Relaxed structures: TaV6N7

In TaV6N7, every Ta atom was replaced by Zr or W. Each began in the structure of TaV6N7, and the atoms and the lattice relaxed within its symmetry.

TaV6N7 (R-3), unstable to distortion according to a learned potential, relaxed in r2SCAN:
{"group": "R-3", "cell": {"a": 7.842, "c": 7.127}, "sites": [["N", "3b", 0, 0, 0.5], ["N", "18f", 0.0413, 0.8061, 0.1691], ["Ta", "3a", 0, 0, 0], ["V", "18f", 0.0364, 0.799, 0.6467]]}

ZrV6N7 (R-3), unstable to distortion according to a learned potential, relaxed in PBEsol:
{"group": "R-3", "cell": {"a": 7.809, "c": 7.181}, "sites": [["N", "3b", 0, 0, 0.5], ["N", "18f", 0.0448, 0.7991, 0.1695], ["V", "18f", 0.0354, 0.8043, 0.653], ["Zr", "3a", 0, 0, 0]]}

WV6N7 (R-3), relaxed in PBEsol:
{"group": "R-3", "cell": {"a": 7.707, "c": 7.096}, "sites": [["N", "3b", 0, 0, 0.5], ["N", "18f", 0.0485, 0.7956, 0.1608], ["V", "18f", 0.0382, 0.8235, 0.679], ["W", "3a", 0, 0, 0]]}
